Crystal record: Rb2AuCuTe2 (P-6m2)

This crystal was modelled from K2AuCuTe2 (P-6m2) by replacing K by Rb.

Method
Structure relaxed by r2SCAN in the program VASP. Also run on that structure: the hybrid HSE06 (VASP). Relaxed separately: PBEsol (VASP).

Computing times, on virtual CPUs of a shared Intel Xeon server
Method | k-points | One run
r2SCAN (VASP) | 6×6×3 | not given
r2SCAN (GPAW) | 6×6×3 | 3.4 min on 2 CPUs
PBEsol (VASP) | 6×6×3 | not given
SCAN (GPAW) | 6×6×3 | 2 min on 2 CPUs
mTASK (VASP) | 6×6×3 | not given
PBE0-1/3 (VASP) | 4×4×2 | not given
HSE06 (VASP) | 8×8×4 | not given
One run is the wall time to compute the 6-atom cell from scratch, at fixed geometry with those k-points, plus any analysis of its bands, orbitals and charges, which differs between methods. HSE06 (VASP) takes its exact exchange from every second k-point along each axis.

Spin-orbit coupling is left out of the properties listed below, though the crystal holds Te.

Structure
data_Rb2AuCuTe2
_symmetry_space_group_name_H-M 'P-6m2'
_symmetry_Int_Tables_number 187
_cell_length_a 4.628
_cell_length_b 4.628
_cell_length_c 10.585
_cell_angle_alpha 90
_cell_angle_beta 90
_cell_angle_gamma 120
loop_
_atom_site_label
_atom_site_fract_x
_atom_site_fract_y
_atom_site_fract_z
Rb1 0 0 0.2489
Cu1 0.3333 0.6667 0
Te1 0.3333 0.6667 0.5
Te2 0.6667 0.3333 0
Au1 0.6667 0.3333 0.5

Properties
Band gap (eV): r2SCAN gives 0.00, HSE06 gives 0.34, PBEsol gives 0.00
Formation energy (eV/atom): r2SCAN gives −0.721, PBEsol gives −0.568
Volume per atom (Å³): r2SCAN gives 32.73, PBEsol gives 31.76
Bulk modulus (GPa): PBEsol gives 32
Shear modulus (GPa): PBEsol gives 16
Debye temperature from elasticity (K): PBEsol gives 170

It has no band gap in r2SCAN. PBE0-1/3 typically makes a semiconductor's gap 1.1 eV too wide. The hybrid PBE0-1/3 in the program VASP disagrees on the band gap, giving 1.55 eV.

Stability
At 0 K, r2SCAN finds no imaginary vibration at the zone centre.